Computed properties of Pd6AlSb (Cmmm)

Pd6AlSb was built from Pd6AlSb (P4/mmm) by rearranging the Al and Sb atoms into a pattern of space group Cmmm.

How was it computed?
Our DFT code relaxed the cell in r2SCAN, with our DFT code's soft PAW datasets, plane waves to 500 eV, Gaussian smearing of 0.1 eV. That geometry also served for the hybrid HSE06 (our DFT code). A copy was also relaxed with the machine-learned potential PET-OMAD-S.

Computing times, on virtual CPUs of a shared AMD EPYC server
Method | k-points | One run
r2SCAN (our DFT code) | 6×4×6 | 3.3 min on 2 CPUs
r2SCAN (VASP) | 6×4×6 | not given
HSE06 (our DFT code) | 6×4×6 | 2.4 min on 16 CPUs
PET-OMAD-S | n/a | under 1 s on 1 CPU
One run is the wall time to compute the 24-atom cell from scratch, at fixed geometry with those k-points, plus any analysis of its bands, orbitals and charges, which differs between methods.

HSE06 tends to make a metal's bands too wide and its moments too large, so a GGA is often nearer to measurement. The density of states is a broadened average over interpolated bands, and can be 20% or more from the value at the Fermi level itself. The k-mesh alone can make changes of about 3% in the density of states, so its trend here is hardly resolved.

Where are the atoms?
data_Pd6AlSb
_symmetry_space_group_name_H-M 'Cmmm'
_symmetry_Int_Tables_number 65
_cell_length_a 5.581
_cell_length_b 16.724
_cell_length_c 7.891
_cell_angle_alpha 90
_cell_angle_beta 90
_cell_angle_gamma 90
loop_
_atom_site_label
_atom_site_fract_x
_atom_site_fract_y
_atom_site_fract_z
Al1 0 0.1658 0
Sb1 0 0.5 0
Pd1 0 0.3324 0
Pd2 0 0 0
Pd3 0 0.3365 0.5
Pd4 0 0 0.5
Pd5 0.25 0.25 0.2398
Pd6 0.2493 0.0831 0.2502
Sb2 0 0.1688 0.5
Al2 0 0.5 0.5

What does the calculation predict?
Property | Method and value
Formation energy (eV/atom) | r2SCAN gives −0.514, PET-OMAD-S gives −0.550
Volume per atom (Å³) | r2SCAN gives 15.34, PET-OMAD-S gives 15.01
Bulk modulus (GPa) | PET-OMAD-S gives 170
Density of states within 0.4 eV of E_F (states/eV per atom) | r2SCAN gives 0.43, HSE06 gives 0.25

It has no band gap in r2SCAN, and the states at the Fermi level are mainly Pd d. It has none in HSE06 either.

What is known of its stability?
At 0 K, PET-OMAD-S finds no imaginary vibration in a supercell of 48 atoms. In r2SCAN another ordering, of space group P4/mmm, lies 8 meV/atom lower.